Crystal record: RbSmFe4As4 (P4/mmm)

The starting structure is that of RbCaFe4As4 (P4/mmm), with Ca replaced by Sm.

Method
VASP relaxed the atoms and the lattice in PBE, with PBE PAW potentials (Fe_pv, As, Rb_sv, Sm_3), a 520 eV cutoff, Gaussian smearing of 0.1 eV and 7×7×2 k-points along the computed cell's own vectors. The spins are collinear and spin–orbit coupling is left out, so no moment has an orbital part. An atom's moment is the part within a sphere round it, so the atoms' moments needn't add up to the cell's. In a test, a search of spin orders like the one below ended with antiparallel spins for three in four known antiferromagnets, and with parallel ones for seven in eight ferromagnets.

Computing times, on virtual CPUs of a shared server
Method | k-points | Work | Runs | Total CPU time
PBE (VASP) | 7×7×2 | 1 cell of 10 atoms, relaxed | 7 | 2.5 h
A total includes any relaxation, mostly from another method's geometry, and further runs for band edges, spin states, other properties or references, whose cells and meshes can differ.

The 4f electrons of Sm are frozen in the core, as in Sm³⁺, so no computed moment includes theirs. By Hund's rules the free ion has 0.71 μB, from spin and orbit together, and a crystal's field can lower that. The PBE formation energy is against the pure elements, each relaxed by the same method, and has no fitted corrections. In a test on known compounds, such values lay typically 0.05 eV per atom from measured enthalpies, and over 0.18 in one case of ten. It doesn't show whether the crystal is stable against other compounds.

Results
Net spin moment of the 10-atom cell, without the 4f electrons of Sm: PBE gives 0.00 μB
Formation energy: PBE gives −0.444 eV/atom
Volume: PBE gives 18.99 Å³ per atom

In PBE the state given has no atom with a moment of 0.1 μB or more, and no gap or one of under 0.1 eV. Its spins started with sizes of 3 μB on Fe. The crystal was first relaxed from a start with parallel spins, and two other patterns of signs were then tried at that geometry. The first state is the one given. The nearest other had antiparallel spins that cancel, and lay within 1 meV per atom of Fe of it, above or below. So small a difference leaves the true order open. The relaxation kept the symmetry of the atoms and their starting spins. Any distortions of under 0.02 Å were then averaged out.

Structure
The crystal is tetragonal, P4/mmm (No. 123), with a = 3.980 Å, c = 11.983 Å. These and the sites are of the conventional cell, and the computed one has 10 atoms.

Element | Site | Position | Spin moment in PBE, without the 4f electrons of Sm (μB)
Fe | 4i | 0, 1/2, 0.2119 | 0.00
As | 2g | 0, 0, 0.3138 | 0.00
As | 2h | 1/2, 1/2, 0.1184 | 0.00
Rb | 1d | 1/2, 1/2, 1/2 | 0.00
Sm | 1a | 0, 0, 0 | 0.00